CrMnSi2 (Pmn21)

This crystal was modelled from TiMnSi2 (Pmn21; itself made from TiSi by substitution) by replacing Ti by Cr.

GPAW relaxed the cell in PBEsol, with GPAW's PBE PAW data sets, plane waves to 550 eV, Gaussian smearing of 0.1 eV. That geometry also served for r2SCAN (VASP) and LDA (VASP). A copy was also relaxed with the machine-learned potential PET-OMat-S.

Computing times, on virtual CPUs of a shared server
Method | k-points | One run
PBEsol (GPAW) | 10×7×8 | 3.6 min on 8 CPUs
LDA (VASP) | 10×7×8 | not given
r2SCAN (VASP) | 10×7×8 | not given
PET-OMat-S | n/a | under 1 s on 1 CPU
One run is the wall time to compute the 8-atom cell from scratch, at fixed geometry with those k-points, plus any analysis of its bands, orbitals and charges, which differs between methods.

The density of states is a broadened average over interpolated bands, and can be 20% or more from the value at the Fermi level itself. The formation energy's elemental references include antiferromagnetic fcc Mn. The spins were started parallel, and another order may lie lower.

The crystal is orthorhombic (Pmn21). Its primitive cell in extended XYZ format, in Å:
8
Lattice="3.8924 0 0 0 5.2722 0 0 0 4.5059" pbc="T T T"
Si 0 1.074 3.771
Si 1.946 1.603 0.738
Si 1.946 4.199 1.518
Si 0 3.669 2.991
Cr 0 0.381 1.559
Cr 1.946 4.892 3.812
Mn 1.946 2.228 2.943
Mn 0 3.045 0.69

Formation energy (eV/atom): PET-OMat-S gives −0.251
Spin moment per atom (μB): PBEsol gives 0.25, r2SCAN gives 0.75, LDA gives 0.24
Volume per atom (Å³): PBEsol gives 11.56, PET-OMat-S gives 11.88
Bulk modulus (GPa): PET-OMat-S gives 163
Density of states at E_F (states/eV per atom): PBEsol gives 0.74, r2SCAN gives 0.52, LDA gives 0.84

It has no band gap in PBEsol, and the states at the Fermi level are mainly Mn d and Cr d.

At 0 K, PET-OMat-S finds no imaginary vibration in a supercell of 64 atoms.